Relaxed structures: In3Al3P4As2

One point defect at a time was put into In3Al3P4As2: P vacancy (site 2 of 4); P vacancy (site 3 of 4); In vacancy (site 1 of 3). The perfect cell has 36 atoms. Its lattice was held, and the atoms relaxed.

A neutral P vacancy (site 2 of 4) in In3Al3P4As2 (P3m1), 36-atom cell, spin-polarized, relaxed in r2SCAN:
35
Lattice="0 7.043 0 -6.0994 -3.5215 0 0 0 19.9945" pbc="T T T"
In -4.114 -0.084 0.024
In -1.985 3.438 0.024
P 0 0.009 2.508
P -4.218 -0.212 2.596
P -1.882 3.31 2.596
In -4.075 2.225 3.227
In -2.024 5.746 3.227
In 0 2.085 4.098
P -2.036 -1.125 5.821
P -4.063 2.397 5.821
Al -4.049 -2.301 6.38
Al -2.051 1.221 6.38
Al 0 5.296 6.769
As -4.118 -2.258 8.874
As -1.981 1.263 8.874
As 0 4.74 9.081
In -3.982 0.055 10.008
In -2.117 3.577 10.008
In 0 0.108 10.069
P -4.056 0.019 12.596
P 0 0.025 12.629
P -2.043 3.54 12.596
Al -2.038 -1.162 13.348
Al -4.061 2.36 13.348
Al 0 2.37 13.348
As -4.07 2.332 15.82
As 0 2.334 15.833
As -2.029 5.854 15.82
Al -2.044 1.153 16.66
Al -4.055 4.674 16.66
Al 0 4.678 16.665
P -2.074 1.111 19.03
P -4.025 4.632 19.03
P 0 4.668 19.034
In 0 -0.001 19.949

A neutral P vacancy (site 2 of 4) in In3Al3P4As2 (P3m1), 36-atom cell, spin-polarized, relaxed in PBEsol:
35
Lattice="0 7.0248 0 -6.0837 -3.5124 0 0 0 19.9182" pbc="T T T"
In -4.107 -0.087 0.033
In -1.976 3.426 0.033
P 0 0.016 2.51
P -4.213 -0.218 2.596
P -1.87 3.295 2.596
In -4.065 2.216 3.223
In -2.018 5.728 3.223
In 0 2.088 4.085
P -2.052 -1.115 5.795
P -4.031 2.398 5.795
Al -4.081 -2.28 6.332
Al -2.003 1.232 6.332
Al 0 5.283 6.729
As -4.111 -2.254 8.824
As -1.972 1.258 8.824
As 0 4.728 9.05
In -3.969 0.051 9.962
In 0 0.11 10.031
In -2.114 3.563 9.962
P -4.044 0.017 12.54
P -2.04 3.529 12.54
P 0 0.024 12.581
Al -2.033 -1.16 13.288
Al -4.051 2.352 13.288
Al 0 2.365 13.289
As -4.06 2.325 15.762
As 0 2.326 15.775
As -2.024 5.837 15.762
Al -2.039 1.148 16.603
Al -4.044 4.661 16.603
Al 0 4.665 16.607
P -2.072 1.103 18.974
P -4.012 4.616 18.974
P 0 4.657 18.976
In 0 0 19.883

A neutral P vacancy (site 3 of 4) in In3Al3P4As2 (P3m1), 36-atom cell, spin-polarized, relaxed in r2SCAN:
{"group": "P31m", "cell": {"a": 7.043, "c": 19.995}, "sites": [["Al", "3c", 0, 0.3529, 0.6614], ["Al", "3c", 0, 0.665, 0.827], ["Al", "3c", 0, 0.6752, 0.3378], ["As", "3c", 0, 0.3292, 0.7849], ["As", "3c", 0, 0.7001, 0.4613], ["In", "1a", 0, 0, 0.5501], ["In", "1a", 0, 0, 0.9944], ["In", "2b", "1/3", "2/3", 0.4968], ["In", "2b", "1/3", "2/3", 0.9942], ["In", "3c", 0, 0.3347, 0.171], ["P", "1a", 0, 0, 0.1232], ["P", "2b", "1/3", "2/3", 0.1223], ["P", "2b", "1/3", "2/3", 0.6264], ["P", "3c", 0, 0.3379, 0.3005], ["P", "3c", 0, 0.6663, 0.9458]]}

A neutral P vacancy (site 3 of 4) in In3Al3P4As2 (P3m1), 36-atom cell, spin-polarized, relaxed in PBEsol:
{"group": "P31m", "cell": {"a": 7.025, "c": 19.918}, "sites": [["Al", "3c", 0, 0.3488, 0.6599], ["Al", "3c", 0, 0.6647, 0.8267], ["Al", "3c", 0, 0.6763, 0.3379], ["As", "3c", 0, 0.3289, 0.7842], ["As", "3c", 0, 0.7067, 0.4623], ["In", "1a", 0, 0, 0.5559], ["In", "1a", 0, 0, 0.9945], ["In", "2b", "1/3", "2/3", 0.4961], ["In", "2b", "1/3", "2/3", 0.9942], ["In", "3c", 0, 0.335, 0.1711], ["P", "1a", 0, 0, 0.1236], ["P", "2b", "1/3", "2/3", 0.1224], ["P", "2b", "1/3", "2/3", 0.6252], ["P", "3c", 0, 0.3389, 0.3007], ["P", "3c", 0, 0.6663, 0.9461]]}

A neutral In vacancy (site 1 of 3) in In3Al3P4As2 (P3m1), 36-atom cell, spin-polarized, relaxed in r2SCAN:
{"group": "P31m", "cell": {"a": 7.043, "c": 19.995}, "sites": [["Al", "3c", 0, 0.3345, 0.6714], ["Al", "3c", 0, 0.667, 0.3287], ["Al", "3c", 0, 0.6709, 0.837], ["As", "3c", 0, 0.3353, 0.7945], ["As", "3c", 0, 0.6669, 0.4527], ["In", "1a", 0, 0, 0.5073], ["In", "2b", "1/3", "2/3", 0.5068], ["In", "2b", "1/3", "2/3", 0.9925], ["In", "3c", 0, 0.3221, 0.1638], ["P", "1a", 0, 0, 0.1096], ["P", "1a", 0, 0, 0.6356], ["P", "2b", "1/3", "2/3", 0.1212], ["P", "2b", "1/3", "2/3", 0.6347], ["P", "3c", 0, 0.3327, 0.2946], ["P", "3c", 0, 0.7014, 0.9545]]}

A neutral In vacancy (site 1 of 3) in In3Al3P4As2 (P3m1), 36-atom cell, spin-polarized, relaxed in PBEsol:
{"group": "P31m", "cell": {"a": 7.025, "c": 19.918}, "sites": [["Al", "3c", 0, 0.3345, 0.6723], ["Al", "3c", 0, 0.6667, 0.3271], ["Al", "3c", 0, 0.6718, 0.8397], ["As", "3c", 0, 0.336, 0.7963], ["As", "3c", 0, 0.6667, 0.4521], ["In", "1a", 0, 0, 0.5074], ["In", "2b", "1/3", "2/3", 0.507], ["In", "2b", "1/3", "2/3", 0.9922], ["In", "3c", 0, 0.3176, 0.1614], ["P", "1a", 0, 0, 0.102], ["P", "1a", 0, 0, 0.6361], ["P", "2b", "1/3", "2/3", 0.1209], ["P", "2b", "1/3", "2/3", 0.6353], ["P", "3c", 0, 0.3319, 0.2927], ["P", "3c", 0, 0.7107, 0.9579]]}
